Relaxed structures: GeSiO4

Films of GeSiO4 with (010) faces were cut to different thicknesses. Each has the bulk's composition, and bare surfaces. Indices refer to the conventional cell of the ordered crystal (Cmmm). On the tetragonal axes of the simpler crystal in which Si and Ge aren't told apart, (010) is of the type {110}. The in-plane lattice was held at the bulk's, and all atoms relaxed.

The (010) surface of GeSiO4 (Cmmm), 15.3 Å film, relaxed in PBEsol (GPAW):
30
Lattice="6.0841 0 0 0 2.7947 0 0 0 27.5375" pbc="T T F"
O 0 0 6.433
Si 0 1.397 7.418
O 1.863 1.397 7.452
O 4.221 1.397 7.452
Ge 3.042 0 7.76
O 0 0 8.737
O 3.042 0 9.58
Ge 0 0 10.628
O 1.253 1.397 10.699
O 4.831 1.397 10.699
Si 3.042 1.397 10.752
O 3.042 0 11.853
O 0 0 12.615
Ge 3.042 0 13.769
Si 0 1.397 13.769
O 1.812 1.397 13.769
O 4.272 1.397 13.769
O 0 0 14.923
O 3.042 0 15.684
O 1.253 1.397 16.838
Si 3.042 1.397 16.785
O 4.831 1.397 16.838
Ge 0 0 16.909
O 3.042 0 17.957
O 0 0 18.8
Ge 3.042 0 19.778
Si 0 1.397 20.12
O 1.863 1.397 20.086
O 4.221 1.397 20.086
O 0 0 21.105
